Relaxed structures: SnO2

In strained SnO2, one O atom in 16 was replaced by N or Cl. All runs used one cell of 24 atoms, in which the atoms and the lattice normal to the strained plane relaxed.

SnO2 (P42/mnm), under -0.8% of biaxial strain in the (001) plane, relaxed in PBEsol (VASP):
{"group": "P4_2/mnm", "cell": {"a": 4.735, "c": 3.235}, "sites": [["O", "4g", 0.1936, 0.1936, 0.5], ["Sn", "2a", 0, 0, 0]]}

N substituting for O in SnO2 (P42/mnm), under -0.8% of biaxial strain in the (001) plane, 1 in 16, spin-polarized, relaxed in PBEsol (VASP):
{"group": "Imm2", "cell": {"a": 6.696, "b": 13.007, "c": 6.696}, "sites": [["N", "2a", 0, 0, 0.8041], ["O", "2a", 0, 0, 0.1946], ["O", "2b", 0, 0.5, 0.1945], ["O", "2b", 0, 0.5, 0.8075], ["O", "4d", 0, 0.2504, 0.1943], ["O", "4d", 0, 0.2512, 0.8067], ["O", "8e", 0.193, 0.3753, 0.5005], ["O", "8e", 0.1943, 0.1259, 0.4984], ["Sn", "2a", 0, 0, 0.4946], ["Sn", "2b", 0, 0.5, 0.5018], ["Sn", "4d", 0, 0.1266, 0.0015], ["Sn", "4d", 0, 0.2501, 0.5011], ["Sn", "4d", 0, 0.3751, 0.0002]]}

Cl substituting for O in SnO2 (P42/mnm), under -0.8% of biaxial strain in the (001) plane, 1 in 16, relaxed in PBEsol (VASP):
{"group": "Imm2", "cell": {"a": 6.696, "b": 13.443, "c": 6.696}, "sites": [["Cl", "2a", 0, 0, 0.7927], ["O", "2a", 0, 0, 0.1624], ["O", "2b", 0, 0.5, 0.1949], ["O", "2b", 0, 0.5, 0.8062], ["O", "4d", 0, 0.2507, 0.8151], ["O", "4d", 0, 0.2645, 0.2057], ["O", "8e", 0.1914, 0.125, 0.4792], ["O", "8e", 0.1951, 0.3733, 0.5137], ["Sn", "2a", 0, 0, 0.4503], ["Sn", "2b", 0, 0.5, 0.5013], ["Sn", "4d", 0, 0.1424, 0.0325], ["Sn", "4d", 0, 0.2503, 0.5109], ["Sn", "4d", 0, 0.3791, 0.9961]]}
